Crystal record: Re2MoS4Se2 (P-6m2)

This crystal was derived from W2MoS4Se2 (P-6m2) by replacing W by Re.

We optimised the atoms and lattice with plane-wave rVV10 in our DFT code, keeping the symmetry. For comparison we relaxed it with the hybrid HSE06+D3(BJ) (our DFT code) and r2SCAN+D3(BJ) (our DFT code).

Computing times, on virtual CPUs of a shared AMD EPYC server
Method | k-points | One run
rVV10 (our DFT code) | 12×12×2 | 1.8 min on 1 CPU
r2SCAN+D3(BJ) (our DFT code) | 12×12×2 | 80 s on 1 CPU
MS0 (VASP) | 12×12×2 | not given
HSEsol (our DFT code) | 7×7×1 | 66 s on 2 CPUs
HSE06+D3(BJ) (our DFT code) | 11×11×2 | 72 s on 8 CPUs
PBEsol+DMFT (w2dynamics) | 12×12×2 | not given
One run is the wall time to compute the 9-atom cell from scratch, at fixed geometry with those k-points, plus any analysis of its bands, orbitals and charges, which differs between methods. DMFT's k-points and times are for primitive cells, which can have fewer atoms, and one run covers its bands and all the iterations of its loop.

A machine-learned potential finds that this structure, once disturbed, distorts and gains at least 54 meV per atom. The formation energy's elemental references include the S8 molecule. HSE06+D3(BJ) (our DFT code): In tests on layered crystals, this functional made a layer's own lattice about 1% too small, and put the layers about 3% too close. HSE06+D3(BJ) tends to make a metal's bands too wide and its moments too large, so a GGA is often nearer to measurement. The density of states is a broadened average over interpolated bands, and can be 20% or more from the value at the Fermi level itself. The spins were started parallel, and another order may lie lower. The geometry comes from the rVV10 functional, which tends to make lattice constants too large, by up to about 3%.

The crystal is hexagonal (P-6m2). Its primitive cell in fractional coordinates:
a, b, c = 3.336, 3.336, 19.007 Å; α, β, γ = 90°, 90°, 120°
S 0.3333 0.6667 0.252
S 0.3333 0.6667 0.748
S 0.3333 0.6667 0.4065
S 0.3333 0.6667 0.5935
Se 0 0 0.0891
Se 0 0 0.9109
Mo 0.3333 0.6667 0
Re 0 0 0.3293
Re 0 0 0.6707

Property | rVV10 | HSE06+D3(BJ) | r2SCAN+D3(BJ)
Formation energy (eV/atom) | −0.421 | n/a | n/a
Spin moment per atom (μB) | 0.03 | 0.20 | 0.16
Volume per atom (Å³) | 20.35 | n/a | n/a
Density of states at E_F (states/eV per atom) | 0.65 | 0.33 | 0.43
Highest phonon at Γ (cm⁻¹) | 348 | n/a | n/a

It has no band gap in rVV10, and the states at the Fermi level are mainly Re d. It has none in HSE06+D3(BJ) either. Dynamical mean-field theory (PBEsol+DMFT in w2dynamics; U = 3.2 eV and J = 0.53 eV on Mo d; a static U of 3 eV on S p and 3 eV on Se p) describes the paramagnet at 600 K. Such results depend on U and J, and some true Mott insulators stay metals. The paramagnet is a Fermi liquid. It has a mass enhancement of 1.0 and no large unscreened d moment.

At 0 K, rVV10 finds a vibration that is very soft or unstable.